Relaxed structures: WCo3

In WCo3, every W atom was replaced by Mn, Mo or Ru. Each began in the structure of WCo3, and the atoms and the lattice relaxed within its symmetry.

WCo3 (P-6m2), spin-polarized, relaxed in OFR2 (VASP):
{"group": "P-6m2", "cell": {"a": 2.614, "c": 8.086}, "sites": [["Co", "1a", 0, 0, 0], ["Co", "2h", "1/3", "2/3", 0.2354], ["W", "1b", 0, 0, 0.5]]}

MnCo3 (P-6m2), spin-polarized, relaxed in rVV10 (our DFT code) (doubtful):
{"group": "P-6m2", "cell": {"a": 2.499, "c": 8.006}, "sites": [["Co", "1a", 0, 0, 0], ["Co", "2h", "1/3", "2/3", 0.2527], ["Mn", "1b", 0, 0, 0.5]]}

MnCo3 (P-6m2), spin-polarized, relaxed in r2SCAN (our DFT code) (doubtful):
{"group": "P-6m2", "cell": {"a": 2.563, "c": 8.102}, "sites": [["Co", "1a", 0, 0, 0], ["Co", "2h", "1/3", "2/3", 0.2393], ["Mn", "1b", 0, 0, 0.5]]}

MnCo3 (P-6m2), spin-polarized, relaxed in OFR2 (VASP) (doubtful):
{"group": "P-6m2", "cell": {"a": 2.452, "c": 7.865}, "sites": [["Co", "1a", 0, 0, 0], ["Co", "2h", "1/3", "2/3", 0.2516], ["Mn", "1b", 0, 0, 0.5]]}

MoCo3 (P-6m2), spin-polarized, relaxed in OFR2 (VASP):
{"group": "P-6m2", "cell": {"a": 2.584, "c": 8.132}, "sites": [["Co", "1a", 0, 0, 0], ["Co", "2h", "1/3", "2/3", 0.2351], ["Mo", "1b", 0, 0, 0.5]]}

RuCo3 (P-6m2), spin-polarized, relaxed in PBEsol (VASP):
{"group": "P-6m2", "cell": {"a": 2.551, "c": 7.944}, "sites": [["Co", "1a", 0, 0, 0], ["Co", "2h", "1/3", "2/3", 0.242], ["Ru", "1b", 0, 0, 0.5]]}

RuCo3 (P-6m2), spin-polarized, relaxed in rVV10 (our DFT code):
{"group": "P-6m2", "cell": {"a": 2.602, "c": 8.131}, "sites": [["Co", "1a", 0, 0, 0], ["Co", "2h", "1/3", "2/3", 0.2419], ["Ru", "1b", 0, 0, 0.5]]}

RuCo3 (P-6m2), spin-polarized, relaxed in OFR2 (VASP):
{"group": "P-6m2", "cell": {"a": 2.553, "c": 7.966}, "sites": [["Co", "1a", 0, 0, 0], ["Co", "2h", "1/3", "2/3", 0.2416], ["Ru", "1b", 0, 0, 0.5]]}

MnCo3 (P-6m2), held on the lattice of WCo3, spin-polarized, relaxed in PBEsol (VASP):
{"group": "P-6m2", "cell": {"a": 2.613, "c": 8.066}, "sites": [["Co", "1a", 0, 0, 0], ["Co", "2h", "1/3", "2/3", 0.2414], ["Mn", "1b", 0, 0, 0.5]]}

MnCo3 (P-6m2), held on the lattice of WCo3, spin-polarized, relaxed in rVV10 (our DFT code):
{"group": "P-6m2", "cell": {"a": 2.663, "c": 8.23}, "sites": [["Co", "1a", 0, 0, 0], ["Co", "2h", "1/3", "2/3", 0.2422], ["Mn", "1b", 0, 0, 0.5]]}

MnCo3 (P-6m2), held on the lattice of WCo3, spin-polarized, relaxed in r2SCAN (our DFT code):
{"group": "P-6m2", "cell": {"a": 2.63, "c": 8.194}, "sites": [["Co", "1a", 0, 0, 0], ["Co", "2h", "1/3", "2/3", 0.2376], ["Mn", "1b", 0, 0, 0.5]]}

MnCo3 (P-6m2), held on the lattice of WCo3, spin-polarized, relaxed in OFR2 (VASP):
{"group": "P-6m2", "cell": {"a": 2.614, "c": 8.087}, "sites": [["Co", "1a", 0, 0, 0], ["Co", "2h", "1/3", "2/3", 0.2396], ["Mn", "1b", 0, 0, 0.5]]}
